Relaxed structures: Y2RhSi2

One point defect at a time was put into Y2RhSi2: Si vacancy (next to 3 Rh, 1 Si and 5 Y); Rh vacancy; Y-on-Rh antisite. The perfect cell has 30 atoms. Its lattice was held, and the atoms relaxed.

A neutral Si vacancy (next to 3 Rh, 1 Si and 5 Y) in Y2RhSi2 (C2/m), 30-atom cell, relaxed in r2SCAN:
29
Lattice="-5.2854 -6.3132 -0.0087 -5.2854 6.3132 -0.0087 4.8526 0 -8.8253" pbc="T T T"
Si 0.815 -4.207 -8.294
Si 0.815 4.207 -8.294
Si 0.858 0 -8.239
Rh 1.874 -2.116 -7.699
Rh 1.874 2.116 -7.699
Y -1.349 -1.969 -7.403
Rh -3.672 0 -7.446
Y -1.349 1.969 -7.403
Y -6.551 0 -7.276
Si -2.181 -4.191 -5.496
Si -2.181 4.191 -5.496
Y -4.314 -2.119 -5.378
Si -2.171 0 -5.422
Y 0.957 0 -5.401
Y -4.314 2.119 -5.378
Si -3.586 -4.236 -3.421
Y -1.42 -2.135 -3.449
Y -1.42 2.135 -3.449
Si -3.586 4.236 -3.421
Y -6.732 0 -3.291
Si -3.505 0 -3.327
Y -4.398 -2.154 -1.55
Y -9.702 0 -1.517
Y -4.398 2.154 -1.55
Rh -7.551 -2.216 -1.261
Rh -7.551 2.216 -1.261
Rh -2.266 0 -1.12
Si -6.437 -4.214 -0.563
Si -6.437 4.214 -0.563

A neutral Si vacancy (next to 3 Rh, 1 Si and 5 Y) in Y2RhSi2 (C2/m), 30-atom cell, relaxed in PBEsol:
29
Lattice="-5.248 -6.2568 -0.0074 -5.248 6.2568 -0.0074 4.8203 0 -8.7287" pbc="T T T"
Si 0.792 -4.169 -8.196
Si 0.792 4.169 -8.196
Si 0.832 0 -8.149
Rh 1.862 -2.096 -7.622
Rh 1.862 2.096 -7.622
Rh -3.59 0 -7.415
Y -1.311 -1.973 -7.302
Y -1.311 1.973 -7.302
Y -6.478 0 -7.185
Si -2.157 -4.158 -5.442
Si -2.145 0 -5.379
Si -2.157 4.158 -5.442
Y -4.281 -2.1 -5.31
Y 0.948 0 -5.33
Y -4.281 2.1 -5.31
Si -3.555 -4.196 -3.37
Y -1.405 -2.112 -3.422
Y -1.405 2.112 -3.422
Si -3.555 4.196 -3.37
Si -3.481 0 -3.289
Y -6.68 0 -3.238
Y -4.386 -2.132 -1.546
Y -9.656 0 -1.518
Y -4.386 2.132 -1.546
Rh -7.514 -2.173 -1.224
Rh -7.514 2.173 -1.224
Rh -2.263 0 -1.097
Si -6.395 -4.175 -0.56
Si -6.395 4.175 -0.56

A neutral Rh vacancy in Y2RhSi2 (C2/m), 30-atom cell, relaxed in r2SCAN:
29
Lattice="-5.2854 -6.3132 -0.0087 -5.2854 6.3132 -0.0087 4.8526 0 -8.8253" pbc="T T T"
Si 0.69 -4.166 -8.283
Si 0.69 4.166 -8.283
Si 0.743 0 -8.249
Rh 1.843 -2.119 -7.713
Rh 1.843 2.119 -7.713
Y -1.375 -1.998 -7.333
Y -6.524 0 -7.273
Y -1.375 1.998 -7.333
Si -2.172 -4.186 -5.497
Si -2.172 4.186 -5.497
Y -4.297 -2.133 -5.384
Y 0.998 0 -5.38
Y -4.297 2.133 -5.384
Si -2.066 0 -5.324
Y -6.696 0 -3.527
Si -3.565 -4.205 -3.378
Y -1.423 -2.097 -3.422
Y -1.423 2.097 -3.422
Si -3.565 4.205 -3.378
Si -3.54 0 -3.348
Y -4.457 -2.084 -1.555
Y -4.457 2.084 -1.555
Y -9.591 0 -1.462
Rh -7.564 -2.146 -1.176
Rh -7.564 2.146 -1.176
Rh -2.245 0 -1.071
Si -6.451 0 -0.71
Si -6.451 -4.217 -0.549
Si -6.451 4.217 -0.549

A neutral Rh vacancy in Y2RhSi2 (C2/m), 30-atom cell, relaxed in PBEsol:
29
Lattice="-5.248 -6.2568 -0.0074 -5.248 6.2568 -0.0074 4.8203 0 -8.7287" pbc="T T T"
Si 0.711 -4.149 -8.188
Si 0.727 0 -8.161
Si 0.711 4.149 -8.188
Rh 1.839 -2.097 -7.642
Rh 1.839 2.097 -7.642
Y -1.336 -1.998 -7.233
Y -6.452 0 -7.181
Y -1.336 1.998 -7.233
Si -2.153 -4.154 -5.448
Si -2.153 4.154 -5.448
Y -4.273 -2.118 -5.306
Si -2.058 0 -5.285
Y 0.988 0 -5.313
Y -4.273 2.118 -5.306
Y -6.641 0 -3.488
Y -1.404 -2.082 -3.401
Y -1.404 2.082 -3.401
Si -3.539 -4.17 -3.329
Si -3.509 0 -3.293
Si -3.539 4.17 -3.329
Y -4.444 -2.074 -1.55
Y -9.557 0 -1.469
Y -4.444 2.074 -1.55
Rh -7.516 -2.127 -1.153
Rh -7.516 2.127 -1.153
Rh -2.256 0 -1.054
Si -6.443 0 -0.67
Si -6.398 -4.186 -0.553
Si -6.398 4.186 -0.553

A neutral Y-on-Rh antisite in Y2RhSi2 (C2/m), 30-atom cell, relaxed in r2SCAN:
30
Lattice="-5.2854 -6.3132 -0.0087 -5.2854 6.3132 -0.0087 4.8526 0 -8.8253" pbc="T T T"
Si 0.559 -4.134 -8.377
Si 0.559 4.134 -8.377
Si 0.814 0 -8.277
Rh 1.81 -2.165 -7.675
Rh 1.81 2.165 -7.675
Y -3.385 0 -7.648
Y -1.197 -2.094 -7.272
Y 3.935 0 -7.283
Y -1.197 2.094 -7.272
Si -2.182 -4.192 -5.467
Si -2.182 4.192 -5.467
Y 1.02 0 -5.367
Y -4.306 -2.152 -5.332
Si -1.958 0 -5.258
Y -4.306 2.152 -5.332
Y -6.686 0 -3.55
Si -3.544 -4.211 -3.353
Y -1.409 -2.149 -3.415
Si -3.479 0 -3.351
Y -1.409 2.149 -3.415
Si -3.544 4.211 -3.353
Y -4.442 -2.083 -1.587
Y 0.758 0 -1.621
Y -4.442 2.083 -1.587
Rh -2.242 0 -1.15
Rh -7.587 -2.073 -1.128
Rh -7.587 2.073 -1.128
Si -6.313 0 -0.749
Si -6.533 -4.171 -0.578
Si -6.533 4.171 -0.578

A neutral Y-on-Rh antisite in Y2RhSi2 (C2/m), 30-atom cell, relaxed in PBEsol:
30
Lattice="-5.248 -6.2568 -0.0074 -5.248 6.2568 -0.0074 4.8203 0 -8.7287" pbc="T T T"
Si 0.558 -4.092 -8.279
Si 0.558 4.092 -8.279
Si 0.805 0 -8.181
Rh 1.813 -2.142 -7.608
Rh 1.813 2.142 -7.608
Y -3.361 0 -7.542
Y -1.184 -2.064 -7.179
Y 3.922 0 -7.199
Y -1.184 2.064 -7.179
Si -2.156 -4.154 -5.423
Si -2.156 4.154 -5.423
Y -4.279 -2.139 -5.267
Y 1.016 0 -5.296
Y -4.279 2.139 -5.267
Si -1.92 0 -5.191
Y -6.635 0 -3.512
Y -1.389 -2.134 -3.392
Y -1.389 2.134 -3.392
Si -3.516 -4.176 -3.308
Si -3.458 0 -3.308
Si -3.516 4.176 -3.308
Y -4.429 -2.07 -1.584
Y 0.736 0 -1.61
Y -4.429 2.07 -1.584
Rh -7.544 -2.051 -1.106
Rh -2.244 0 -1.12
Rh -7.544 2.051 -1.106
Si -6.277 0 -0.732
Si -6.486 -4.132 -0.579
Si -6.486 4.132 -0.579
